Relaxed structures: Ti2TaVC4

In Ti2TaVC4, every Ti atom was replaced by Nb, Mo or W. Each began in the structure of Ti2TaVC4, and the atoms and the lattice relaxed within its symmetry.

Ti2TaVC4 (R-3m), relaxed in PBEsol (our DFT code):
{"group": "R-3m", "cell": {"a": 3.04, "c": 29.598}, "sites": [["C", "6c", 0, 0, 0.1278], ["C", "6c", 0, 0, 0.3771], ["Ta", "3a", 0, 0, 0], ["Ti", "6c", 0, 0, 0.2468], ["V", "3b", 0, 0, 0.5]]}

Ti2TaVC4 (R-3m), relaxed in SG4 (VASP):
{"group": "R-3m", "cell": {"a": 3.04, "c": 29.591}, "sites": [["C", "6c", 0, 0, 0.1278], ["C", "6c", 0, 0, 0.3772], ["Ta", "3a", 0, 0, 0], ["Ti", "6c", 0, 0, 0.2468], ["V", "3b", 0, 0, 0.5]]}

Ti2TaVC4 (R-3m), relaxed in r2SCAN+SOC (our DFT code):
{"group": "R-3m", "cell": {"a": 3.061, "c": 29.801}, "sites": [["C", "6c", 0, 0, 0.1276], ["C", "6c", 0, 0, 0.3767], ["Ta", "3a", 0, 0, 0], ["Ti", "6c", 0, 0, 0.2468], ["V", "3b", 0, 0, 0.5]]}

Ti2TaVC4 (R-3m), relaxed in HSE06 (our DFT code):
{"group": "R-3m", "cell": {"a": 3.046, "c": 29.595}, "sites": [["C", "6c", 0, 0, 0.1279], ["C", "6c", 0, 0, 0.3771], ["Ta", "3a", 0, 0, 0], ["Ti", "6c", 0, 0, 0.2465], ["V", "3b", 0, 0, 0.5]]}

Nb2TaVC4 (R-3m), relaxed in SG4 (VASP):
{"group": "R-3m", "cell": {"a": 3.098, "c": 30.095}, "sites": [["C", "6c", 0, 0, 0.129], ["C", "6c", 0, 0, 0.3762], ["Nb", "6c", 0, 0, 0.2469], ["Ta", "3a", 0, 0, 0], ["V", "3b", 0, 0, 0.5]]}

Mo2TaVC4 (R-3m), unstable to distortion according to a learned potential, relaxed in PBEsol (our DFT code):
{"group": "R-3m", "cell": {"a": 3.054, "c": 29.754}, "sites": [["C", "6c", 0, 0, 0.1286], ["C", "6c", 0, 0, 0.3768], ["Mo", "6c", 0, 0, 0.2475], ["Ta", "3a", 0, 0, 0], ["V", "3b", 0, 0, 0.5]]}

Mo2TaVC4 (R-3m), unstable to distortion according to a learned potential, relaxed in SG4 (VASP):
{"group": "R-3m", "cell": {"a": 3.053, "c": 29.739}, "sites": [["C", "6c", 0, 0, 0.1286], ["C", "6c", 0, 0, 0.3769], ["Mo", "6c", 0, 0, 0.2475], ["Ta", "3a", 0, 0, 0], ["V", "3b", 0, 0, 0.5]]}

Mo2TaVC4 (R-3m), unstable to distortion according to a learned potential, relaxed in r2SCAN+SOC (our DFT code):
{"group": "R-3m", "cell": {"a": 3.072, "c": 29.955}, "sites": [["C", "6c", 0, 0, 0.1284], ["C", "6c", 0, 0, 0.3764], ["Mo", "6c", 0, 0, 0.2477], ["Ta", "3a", 0, 0, 0], ["V", "3b", 0, 0, 0.5]]}

Mo2TaVC4 (R-3m), unstable to distortion according to a learned potential, relaxed in HSE06 (our DFT code):
{"group": "R-3m", "cell": {"a": 3.047, "c": 29.826}, "sites": [["C", "6c", 0, 0, 0.1287], ["C", "6c", 0, 0, 0.3767], ["Mo", "6c", 0, 0, 0.2476], ["Ta", "3a", 0, 0, 0], ["V", "3b", 0, 0, 0.5]]}

W2TaVC4 (R-3m), unstable to distortion according to a learned potential, relaxed in PBEsol (our DFT code):
{"group": "R-3m", "cell": {"a": 3.059, "c": 29.799}, "sites": [["C", "6c", 0, 0, 0.1281], ["C", "6c", 0, 0, 0.3772], ["Ta", "3a", 0, 0, 0], ["V", "3b", 0, 0, 0.5], ["W", "6c", 0, 0, 0.2474]]}

W2TaVC4 (R-3m), unstable to distortion according to a learned potential, relaxed in SG4 (VASP):
{"group": "R-3m", "cell": {"a": 3.059, "c": 29.795}, "sites": [["C", "6c", 0, 0, 0.1281], ["C", "6c", 0, 0, 0.3772], ["Ta", "3a", 0, 0, 0], ["V", "3b", 0, 0, 0.5], ["W", "6c", 0, 0, 0.2474]]}

W2TaVC4 (R-3m), unstable to distortion according to a learned potential, relaxed in r2SCAN+SOC (our DFT code):
{"group": "R-3m", "cell": {"a": 3.072, "c": 29.979}, "sites": [["C", "6c", 0, 0, 0.1277], ["C", "6c", 0, 0, 0.377], ["Ta", "3a", 0, 0, 0], ["V", "3b", 0, 0, 0.5], ["W", "6c", 0, 0, 0.2476]]}

W2TaVC4 (R-3m), unstable to distortion according to a learned potential, relaxed in HSE06 (our DFT code):
{"group": "R-3m", "cell": {"a": 3.054, "c": 29.883}, "sites": [["C", "6c", 0, 0, 0.1282], ["C", "6c", 0, 0, 0.3772], ["Ta", "3a", 0, 0, 0], ["V", "3b", 0, 0, 0.5], ["W", "6c", 0, 0, 0.2474]]}

Mo2TaVC4 (R-3m), held on the lattice of Ti2TaVC4, relaxed in r2SCAN (our DFT code):
{"group": "R-3m", "cell": {"a": 3.061, "c": 29.811}, "sites": [["C", "6c", 0, 0, 0.1285], ["C", "6c", 0, 0, 0.3765], ["Mo", "6c", 0, 0, 0.2476], ["Ta", "3a", 0, 0, 0], ["V", "3b", 0, 0, 0.5]]}

Mo2TaVC4 (R-3m), held on the lattice of Ti2TaVC4, relaxed in PBEsol (our DFT code):
{"group": "R-3m", "cell": {"a": 3.04, "c": 29.598}, "sites": [["C", "6c", 0, 0, 0.1287], ["C", "6c", 0, 0, 0.3768], ["Mo", "6c", 0, 0, 0.2475], ["Ta", "3a", 0, 0, 0], ["V", "3b", 0, 0, 0.5]]}

Mo2TaVC4 (R-3m), held on the lattice of Ti2TaVC4, relaxed in SG4 (VASP):
{"group": "R-3m", "cell": {"a": 3.04, "c": 29.588}, "sites": [["C", "6c", 0, 0, 0.1287], ["C", "6c", 0, 0, 0.3769], ["Mo", "6c", 0, 0, 0.2474], ["Ta", "3a", 0, 0, 0], ["V", "3b", 0, 0, 0.5]]}

Mo2TaVC4 (R-3m), held on the lattice of Ti2TaVC4, relaxed in r2SCAN+SOC (our DFT code):
{"group": "R-3m", "cell": {"a": 3.061, "c": 29.801}, "sites": [["C", "6c", 0, 0, 0.1285], ["C", "6c", 0, 0, 0.3764], ["Mo", "6c", 0, 0, 0.2476], ["Ta", "3a", 0, 0, 0], ["V", "3b", 0, 0, 0.5]]}

Mo2TaVC4 (R-3m), held on the lattice of Ti2TaVC4, relaxed in HSE06 (our DFT code):
{"group": "R-3m", "cell": {"a": 3.046, "c": 29.594}, "sites": [["C", "6c", 0, 0, 0.1288], ["C", "6c", 0, 0, 0.3767], ["Mo", "6c", 0, 0, 0.2476], ["Ta", "3a", 0, 0, 0], ["V", "3b", 0, 0, 0.5]]}
